Relaxed structures: Cr4BC

Biaxial strain was applied to Cr4BC in the (001) plane. Positive strain is tensile. The atoms and the rest of the lattice relaxed, so that the only stress is the imposed one.

Cr4BC (I422), -0.8% biaxial strain in the (001) plane, relaxed in r2SCAN (VASP):
{"group": "I422", "cell": {"a": 4.99, "c": 4.296}, "sites": [["B", "2b", 0, 0, 0.5], ["C", "2a", 0, 0, 0], ["Cr", "8j", 0.1677, 0.3323, 0.25]]}

Cr4BC (I422), -0.8% biaxial strain in the (001) plane, relaxed in PBEsol (VASP):
{"group": "I422", "cell": {"a": 4.966, "c": 4.282}, "sites": [["B", "2b", 0, 0, 0.5], ["C", "2a", 0, 0, 0], ["Cr", "8j", 0.1678, 0.3322, 0.25]]}

Cr4BC (I422), +0.8% biaxial strain in the (001) plane, relaxed in r2SCAN (VASP):
{"group": "I422", "cell": {"a": 5.07, "c": 4.234}, "sites": [["B", "2b", 0, 0, 0.5], ["C", "2a", 0, 0, 0], ["Cr", "8j", 0.1679, 0.3321, 0.25]]}

Cr4BC (I422), +0.8% biaxial strain in the (001) plane, relaxed in PBEsol (VASP):
{"group": "I422", "cell": {"a": 5.046, "c": 4.221}, "sites": [["B", "2b", 0, 0, 0.5], ["C", "2a", 0, 0, 0], ["Cr", "8j", 0.1678, 0.3322, 0.25]]}

Cr4BC (I422), +1.6% biaxial strain in the (001) plane, relaxed in r2SCAN (VASP):
{"group": "I422", "cell": {"a": 5.111, "c": 4.205}, "sites": [["B", "2b", 0, 0, 0.5], ["C", "2a", 0, 0, 0], ["Cr", "8j", 0.1681, 0.3319, 0.25]]}

Cr4BC (I422), +1.6% biaxial strain in the (001) plane, relaxed in PBEsol (VASP):
{"group": "I422", "cell": {"a": 5.086, "c": 4.193}, "sites": [["B", "2b", 0, 0, 0.5], ["C", "2a", 0, 0, 0], ["Cr", "8j", 0.1678, 0.3322, 0.25]]}

Cr4BC (I422), +1.6% biaxial strain in the (001) plane, other dimensions held, relaxed in r2SCAN (VASP):
{"group": "I422", "cell": {"a": 5.111, "c": 4.264}, "sites": [["B", "2b", 0, 0, 0.5], ["C", "2a", 0, 0, 0], ["Cr", "8j", 0.1684, 0.3316, 0.25]]}

Cr4BC (I422), +1.6% biaxial strain in the (001) plane, other dimensions held, relaxed in PBEsol (VASP):
{"group": "I422", "cell": {"a": 5.086, "c": 4.25}, "sites": [["B", "2b", 0, 0, 0.5], ["C", "2a", 0, 0, 0], ["Cr", "8j", 0.1681, 0.3319, 0.25]]}
